Relaxed structures: BP

In BP, one P atom in 27 was replaced by Cl, Br or Bi. All runs used one cell of 54 atoms, in which the atoms and the lattice relaxed.

BP (F-43m), relaxed in SCAN+rVV10 (VASP):
{"group": "F-43m", "cell": {"a": 4.518}, "sites": [["B", "4a", 0, 0, 0], ["P", "4d", 0.25, 0.25, 0.75]]}

Cl substituting for P in BP (F-43m), 1 in 27, relaxed in r2SCAN (VASP):
{"group": "F-43m", "cell": {"a": 13.644}, "sites": [["B", "4a", 0, 0, 0], ["B", "16e", 0.1558, 0.1558, 0.6558], ["B", "16e", 0.1667, 0.1667, 0.3333], ["B", "24f", 0, 0, 0.3332], ["B", "48h", 0, 0.1668, 0.8332], ["Cl", "4d", 0.25, 0.25, 0.75], ["P", "16e", "1/12", "1/12", "1/12"], ["P", "16e", 0.0835, 0.0835, 0.4165], ["P", "24g", 0.0835, 0.25, 0.25], ["P", "48h", 0.0826, 0.0826, 0.7504]]}

Cl substituting for P in BP (F-43m), 1 in 27, relaxed in PBEsol (GPAW):
{"group": "F-43m", "cell": {"a": 13.613}, "sites": [["B", "4a", 0, 0, 0], ["B", "16e", 0.1569, 0.1569, 0.6569], ["B", "16e", 0.1667, 0.1667, 0.3333], ["B", "24f", 0, 0, 0.3333], ["B", "48h", 0.0001, 0.1667, 0.1667], ["Cl", "4d", 0.25, 0.25, 0.75], ["P", "16e", 0.0833, 0.0833, 0.0833], ["P", "16e", 0.0835, 0.0835, 0.4165], ["P", "24g", 0.0835, 0.25, 0.25], ["P", "48h", 0.0826, 0.0826, 0.7507]]}

Cl substituting for P in BP (F-43m), 1 in 27, relaxed in SCAN+rVV10 (VASP):
{"group": "F-43m", "cell": {"a": 13.601}, "sites": [["B", "4a", 0, 0, 0], ["B", "16e", 0.156, 0.156, 0.656], ["B", "16e", 0.1667, 0.1667, 0.3333], ["B", "24f", 0, 0, 0.3332], ["B", "48h", 0, 0.1668, 0.8332], ["Cl", "4d", 0.25, 0.25, 0.75], ["P", "16e", 0.0833, 0.0833, 0.0833], ["P", "16e", 0.0834, 0.0834, 0.4166], ["P", "24g", 0.0834, 0.25, 0.25], ["P", "48h", 0.0827, 0.0827, 0.7505]]}

Br substituting for P in BP (F-43m), 1 in 27, spin-polarized, relaxed in r2SCAN (VASP):
{"group": "F-43m", "cell": {"a": 13.663}, "sites": [["B", "4a", 0, 0, 0], ["B", "16e", 0.1548, 0.1548, 0.6548], ["B", "16e", 0.1668, 0.1668, 0.3332], ["B", "24f", 0, 0, 0.3334], ["B", "48h", 0.0001, 0.1669, 0.1669], ["Br", "4d", 0.25, 0.25, 0.75], ["P", "16e", 0.0833, 0.0833, 0.0833], ["P", "16e", 0.0835, 0.0835, 0.4165], ["P", "24g", 0.0836, 0.25, 0.25], ["P", "48h", 0.0821, 0.0821, 0.7503]]}

Br substituting for P in BP (F-43m), 1 in 27, spin-polarized, relaxed in PBEsol (GPAW):
{"group": "F-43m", "cell": {"a": 13.633}, "sites": [["B", "4a", 0, 0, 0], ["B", "16e", 0.1555, 0.1555, 0.6555], ["B", "16e", 0.1667, 0.1667, 0.3333], ["B", "24f", 0, 0, 0.3334], ["B", "48h", 0.0002, 0.1668, 0.1668], ["Br", "4d", 0.25, 0.25, 0.75], ["P", "16e", 0.0833, 0.0833, 0.0833], ["P", "16e", 0.0835, 0.0835, 0.4165], ["P", "24g", 0.0836, 0.25, 0.25], ["P", "48h", 0.0821, 0.0821, 0.7507]]}

Br substituting for P in BP (F-43m), 1 in 27, spin-polarized, relaxed in SCAN+rVV10 (VASP):
{"group": "F-43m", "cell": {"a": 13.619}, "sites": [["B", "4a", 0, 0, 0], ["B", "16e", 0.1549, 0.1549, 0.6549], ["B", "16e", 0.1667, 0.1667, 0.3333], ["B", "24f", 0, 0, 0.3333], ["B", "48h", 0.0001, 0.1669, 0.1669], ["Br", "4d", 0.25, 0.25, 0.75], ["P", "16e", 0.0833, 0.0833, 0.0833], ["P", "16e", 0.0835, 0.0835, 0.4165], ["P", "24g", 0.0835, 0.25, 0.25], ["P", "48h", 0.0821, 0.0821, 0.7506]]}

Bi substituting for P in BP (F-43m), 1 in 27, relaxed in r2SCAN (VASP):
{"group": "F-43m", "cell": {"a": 13.7}, "sites": [["B", "4a", 0, 0, 0], ["B", "16e", 0.1569, 0.1569, 0.6569], ["B", "16e", 0.1667, 0.1667, 0.3333], ["B", "24f", 0, 0, 0.3329], ["B", "48h", 0.0001, 0.167, 0.833], ["Bi", "4d", 0.25, 0.25, 0.75], ["P", "16e", 0.0834, 0.0834, 0.0834], ["P", "16e", 0.0834, 0.0834, 0.4166], ["P", "24g", 0.0835, 0.25, 0.25], ["P", "48h", 0.0816, 0.0816, 0.7489]]}

Bi substituting for P in BP (F-43m), 1 in 27, relaxed in PBEsol (GPAW):
{"group": "F-43m", "cell": {"a": 13.672}, "sites": [["B", "4a", 0, 0, 0], ["B", "16e", 0.1569, 0.1569, 0.6569], ["B", "16e", 0.1667, 0.1667, 0.3333], ["B", "24f", 0, 0, 0.333], ["B", "48h", 0.0001, 0.167, 0.833], ["Bi", "4d", 0.25, 0.25, 0.75], ["P", "16e", 0.0834, 0.0834, 0.0834], ["P", "16e", 0.0834, 0.0834, 0.4166], ["P", "24g", 0.0835, 0.25, 0.25], ["P", "48h", 0.0816, 0.0816, 0.7491]]}

Bi substituting for P in BP (F-43m), 1 in 27, relaxed in SCAN+rVV10 (VASP):
{"group": "F-43m", "cell": {"a": 13.656}, "sites": [["B", "4a", 0, 0, 0], ["B", "16e", 0.1567, 0.1567, 0.6567], ["B", "16e", 0.1667, 0.1667, 0.3333], ["B", "24f", 0, 0, 0.3326], ["B", "48h", 0.0001, 0.167, 0.833], ["Bi", "4d", 0.25, 0.25, 0.75], ["P", "16e", 0.0834, 0.0834, 0.0834], ["P", "16e", 0.0834, 0.0834, 0.4166], ["P", "24g", 0.0835, 0.25, 0.25], ["P", "48h", 0.0817, 0.0817, 0.7492]]}
